Relaxed structures: RuCoSi2

Biaxial strain was applied to RuCoSi2 in the (001) plane. Positive strain is tensile. The atoms and the rest of the lattice relaxed, so that the only stress is the imposed one.

RuCoSi2 (P4/mmm), -1.5% biaxial strain in the (001) plane, relaxed in PBEsol (VASP):
{"group": "P4/mmm", "cell": {"a": 2.832, "c": 5.59}, "sites": [["Co", "1d", 0.5, 0.5, 0.5], ["Ru", "1c", 0.5, 0.5, 0], ["Si", "2g", 0, 0, 0.2663]]}

RuCoSi2 (P4/mmm), +1.5% biaxial strain in the (001) plane, relaxed in PBEsol (VASP):
{"group": "P4/mmm", "cell": {"a": 2.918, "c": 5.474}, "sites": [["Co", "1d", 0.5, 0.5, 0.5], ["Ru", "1c", 0.5, 0.5, 0], ["Si", "2g", 0, 0, 0.266]]}

RuCoSi2 (P4/mmm), +3% biaxial strain in the (001) plane, relaxed in PBEsol (VASP):
{"group": "P4/mmm", "cell": {"a": 2.962, "c": 5.427}, "sites": [["Co", "1d", 0.5, 0.5, 0.5], ["Ru", "1c", 0.5, 0.5, 0], ["Si", "2g", 0, 0, 0.2656]]}

RuCoSi2 (P4/mmm), +3% biaxial strain in the (001) plane, other dimensions held, relaxed in PBEsol (VASP):
{"group": "P4/mmm", "cell": {"a": 2.962, "c": 5.525}, "sites": [["Co", "1d", 0.5, 0.5, 0.5], ["Ru", "1c", 0.5, 0.5, 0], ["Si", "2g", 0, 0, 0.2652]]}
